Relaxed structures: Pd3Sn

Films of Pd3Sn with (311) faces were cut to different thicknesses. Each has the bulk's composition, and bare surfaces. The in-plane lattice was held at the bulk's, and all atoms relaxed.

Pd3Sn (Pm-3m), relaxed in PBEsol:
{"group": "Pm-3m", "cell": {"a": 3.974}, "sites": [["Pd", "3c", 0, 0.5, 0.5], ["Sn", "1a", 0, 0, 0]]}

The (311) surface of Pd3Sn (Pm-3m), 3.6 Å film, relaxed in PBEsol:
12
Lattice="5.6207 0 0 -2.8103 9.3208 0 0 0 15.3967" pbc="T T F"
Pd 2.81 6.806 6.532
Sn 0 6.903 6.494
Pd 1.392 2.148 6.677
Pd 4.228 2.148 6.677
Pd 0 4.237 7.698
Sn 2.81 4.237 7.698
Pd -1.405 8.897 7.698
Pd 1.405 8.897 7.698
Pd -1.392 6.325 8.72
Pd 1.392 6.325 8.72
Sn 0 1.57 8.903
Pd 2.81 1.668 8.865

The (311) surface of Pd3Sn (Pm-3m), 3.6 Å film, relaxed in r2SCAN:
12
Lattice="5.6593 0 0 -2.8296 9.3849 0 0 0 15.3967" pbc="T T F"
Pd 2.83 6.831 6.524
Sn 0 6.947 6.505
Pd 1.404 2.176 6.662
Pd 4.256 2.176 6.662
Pd 0 4.266 7.698
Sn 2.83 4.266 7.698
Pd -1.415 8.958 7.698
Pd 1.415 8.958 7.698
Pd -1.404 6.356 8.735
Pd 1.404 6.356 8.735
Sn 0 1.585 8.892
Pd 2.83 1.701 8.873

The (311) surface of Pd3Sn (Pm-3m), 4.8 Å film, relaxed in PBEsol:
16
Lattice="5.6207 0 0 -2.8103 9.3208 0 0 0 16.595" pbc="T T F"
Pd 2.81 6.921 6.513
Sn 0 7.1 6.463
Pd 1.374 2.177 7.117
Pd 4.247 2.177 7.117
Sn 2.81 4.391 7.234
Pd 0 4.566 7.213
Pd -1.409 8.92 7.796
Pd 1.409 8.92 7.796
Pd -1.409 6.332 8.799
Pd 1.409 6.332 8.799
Pd 2.81 1.365 9.382
Sn 0 1.54 9.361
Pd 1.437 3.755 9.478
Pd 4.184 3.755 9.478
Sn 0 8.152 10.132
Pd 2.81 8.331 10.082

The (311) surface of Pd3Sn (Pm-3m), 4.8 Å film, relaxed in r2SCAN:
16
Lattice="5.6593 0 0 -2.8296 9.3849 0 0 0 16.595" pbc="T T F"
Pd 2.83 6.928 6.507
Sn 0 7.135 6.468
Pd 1.386 2.186 7.08
Pd 4.273 2.186 7.08
Pd 0 4.598 7.216
Sn 2.83 4.397 7.277
Pd -1.419 8.973 7.778
Pd 1.419 8.973 7.778
Pd -1.419 6.384 8.817
Pd 1.419 6.384 8.817
Sn 0 1.575 9.318
Pd 2.83 1.374 9.379
Pd 1.443 3.786 9.515
Pd 4.216 3.786 9.515
Sn 0 8.222 10.127
Pd 2.83 8.429 10.088

The (311) surface of Pd3Sn (Pm-3m), 6.0 Å film, relaxed in PBEsol:
20
Lattice="5.6207 0 0 -2.8103 9.3208 0 0 0 17.7933" pbc="T T F"
Pd 2.81 6.783 6.647
Sn 0 6.944 6.581
Pd 1.396 2.162 6.666
Pd 4.224 2.162 6.666
Pd 0 4.402 7.523
Sn 2.81 4.232 7.63
Pd -1.415 8.908 7.768
Pd 1.415 8.908 7.768
Sn 0 1.695 8.897
Pd 2.81 1.695 8.897
Pd -1.405 6.355 8.897
Pd 1.405 6.355 8.897
Pd 1.396 3.803 10.026
Pd 4.225 3.803 10.026
Sn 0 8.478 10.163
Pd 2.81 8.308 10.27
Pd 1.396 1.228 11.127
Pd 4.224 1.228 11.127
Pd 0 5.927 11.146
Sn 2.81 5.766 11.213

The (311) surface of Pd3Sn (Pm-3m), 6.0 Å film, relaxed in r2SCAN:
20
Lattice="5.6593 0 0 -2.8296 9.3849 0 0 0 17.7933" pbc="T T F"
Pd 2.83 6.817 6.63
Sn 0 7.025 6.569
Pd 1.402 2.188 6.657
Pd 4.257 2.188 6.657
Pd 0 4.466 7.472
Sn 2.83 4.259 7.616
Pd -1.426 8.968 7.785
Pd 1.426 8.968 7.785
Sn 0 1.706 8.897
Pd 2.83 1.706 8.897
Pd -1.415 6.399 8.897
Pd 1.415 6.399 8.897
Pd 1.403 3.83 10.008
Pd 4.256 3.83 10.008
Sn 0 8.538 10.178
Pd 2.83 8.332 10.321
Pd 1.402 1.225 11.136
Pd 4.257 1.225 11.136
Sn 2.83 5.773 11.225
Pd 0 5.981 11.163

The (311) surface of Pd3Sn (Pm-3m), 7.2 Å film, relaxed in PBEsol:
24
Lattice="5.6207 0 0 -2.8103 9.3208 0 0 0 18.9917" pbc="T T F"
Sn 0 6.903 6.616
Pd 1.394 2.142 6.7
Pd 4.227 2.142 6.7
Pd 2.81 6.675 6.727
Sn 2.81 4.188 7.608
Pd 0 4.42 7.562
Pd -1.412 8.885 7.649
Pd 1.412 8.885 7.649
Sn 0 1.696 8.93
Pd 2.81 1.59 8.958
Pd -1.401 6.372 9.032
Pd 1.401 6.372 9.032
Pd 1.401 3.796 9.96
Pd 4.22 3.796 9.96
Pd 2.81 8.578 10.034
Sn 0 8.472 10.061
Pd 1.412 1.283 11.343
Pd 4.208 1.283 11.343
Pd 0 5.748 11.43
Sn 2.81 5.98 11.384
Pd 2.81 3.493 12.265
Pd -1.394 8.026 12.291
Pd 1.394 8.026 12.291
Sn 0 3.265 12.375

The (311) surface of Pd3Sn (Pm-3m), 7.2 Å film, relaxed in r2SCAN:
24
Lattice="5.6593 0 0 -2.8296 9.3849 0 0 0 18.9917" pbc="T T F"
Sn 0 6.955 6.604
Pd 1.4 2.151 6.676
Pd 4.26 2.151 6.676
Pd 2.83 6.674 6.71
Pd 0 4.47 7.535
Sn 2.83 4.187 7.6
Pd -1.425 8.932 7.634
Pd 1.425 8.932 7.634
Sn 0 1.713 8.917
Pd 2.83 1.579 8.953
Pd -1.41 6.42 9.041
Pd 1.41 6.42 9.041
Pd 1.41 3.818 9.95
Pd 4.249 3.818 9.95
Pd 2.83 8.659 10.039
Sn 0 8.525 10.075
Pd 1.425 1.306 11.357
Pd 4.234 1.306 11.357
Sn 2.83 6.051 11.392
Pd 0 5.768 11.457
Pd 2.83 3.564 12.281
Pd -1.4 8.087 12.315
Pd 1.4 8.087 12.315
Sn 0 3.283 12.388
